La3TeO3 (R-3)

This crystal was modelled from La3SO3 (R-3) by replacing S by Te.

Structure relaxed by r2SCAN in the program VASP. Also run on that structure: the hybrid HSE06 (VASP). Relaxed separately: PBEsol (VASP) and the machine-learned potential SevenNet-l3i5.

Computing times, on virtual CPUs of a shared Intel Xeon server
Method | k-points | One run
r2SCAN (VASP) | 5×5×5 | 7.2 min on 16 CPUs
PBEsol (VASP) | 5×5×5 | 3.4 min on 8 CPUs
rMS-RPBEl (VASP) | 5×5×5 | 9.6 min on 4 CPUs
HSE06 (VASP) | 3×3×3 | 22 min on 16 CPUs
SevenNet-l3i5 | n/a | 1.2 s on 1 CPU
One run is the wall time to compute the 14-atom cell from scratch, at fixed geometry with those k-points, plus any analysis of its bands, orbitals and charges, which differs between methods.

Spin-orbit coupling is left out of the properties listed below, though the crystal holds Te. The density of states is a broadened average over interpolated bands, and can be 20% or more from the value at the Fermi level itself.

{"space_group": "R-3 (No. 148, hexagonal axes)", "abc_angstrom": [7.112, 7.112, 22.643], "angles": [90, 90, 120], "sites": [["O", "18f", 0.334, 0.0023, 0.0394], ["Te", "6c", 0, 0, 0.1666], ["La", "18f", 0.0045, 0.338, 0.2671]]}

Property | Method and value
Band gap (eV) | r2SCAN gives 0.02, HSE06 gives 0.31, PBEsol gives 0.00
Formation energy (eV/atom) | r2SCAN gives −3.183, PBEsol gives −2.930, SevenNet-l3i5 gives −2.976
Volume per atom (Å³) | r2SCAN gives 23.61, PBEsol gives 22.90, SevenNet-l3i5 gives 24.49
Bulk modulus (GPa) | SevenNet-l3i5 gives 61
Density of states within 0.4 eV of E_F (states/eV per atom) | PBEsol gives 0.43

r2SCAN in the program GPAW has no result, as it didn't converge within the allowed steps.

At 0 K, SevenNet-l3i5 finds no imaginary vibration at the zone centre.